Tetragonal YPd4Sb2 from first principles

The starting structure is a calculated one from the Alexandria database (agm003456408).

VASP relaxed the cell in r2SCAN, with PBE PAW potentials (Y_sv, Pd, Sb), a 450 eV cutoff, Gaussian smearing of 0.1 eV. A copy was also relaxed with PBEsol (VASP) and the machine-learned potential SevenNet-0.

Computing times, on virtual CPUs of a shared Intel Xeon server
Method | k-points | One run
r2SCAN (VASP) | 4×4×7 | 2.9 min on 6 CPUs
PBEsol (VASP) | 4×4×7 | 4.6 min on 1 CPU
rMS-RPBEl (VASP) | 4×4×7 | 5.4 min on 2 CPUs
SevenNet-0 | n/a | under 1 s on 1 CPU
One run is the wall time to compute the 14-atom cell from scratch, at fixed geometry with those k-points, plus any analysis of its bands, orbitals and charges, which differs between methods.

The density of states is a broadened average over interpolated bands, and can be 20% or more from the value at the Fermi level itself.

The crystal is tetragonal (P42/mnm). Its primitive cell in POSCAR format:
YPd4Sb2
1.0
7.8813 0 0
0 7.8813 0
0 0 4.3263
Y Pd Sb
2 8 4
Direct
0 0 0
0.5 0.5 0.5
0.1485 0.5965 0
0.8515 0.4035 0
0.9035 0.6485 0.5
0.0965 0.3515 0.5
0.6485 0.9035 0.5
0.3515 0.0965 0.5
0.4035 0.8515 0
0.5965 0.1485 0
0.2823 0.2823 0
0.7177 0.7177 0
0.2177 0.7823 0.5
0.7823 0.2177 0.5

Formation energy (eV/atom): r2SCAN gives −0.738, PBEsol gives −0.717, SevenNet-0 gives −0.719
Volume per atom (Å³): r2SCAN gives 19.19, PBEsol gives 18.66, SevenNet-0 gives 19.49
Bulk modulus (GPa): PBEsol gives 137, SevenNet-0 gives 120
Density of states within 0.4 eV of E_F (states/eV per atom): r2SCAN gives 0.46, PBEsol gives 0.48
Shear modulus (GPa): PBEsol gives 38, SevenNet-0 gives 25
Debye temperature from elasticity (K): PBEsol gives 252, SevenNet-0 gives 207
Highest phonon at Γ (cm⁻¹): PBEsol gives 222, SevenNet-0 gives 186

It has no band gap in r2SCAN.

At 0 K, PBEsol finds no imaginary vibration at the zone centre.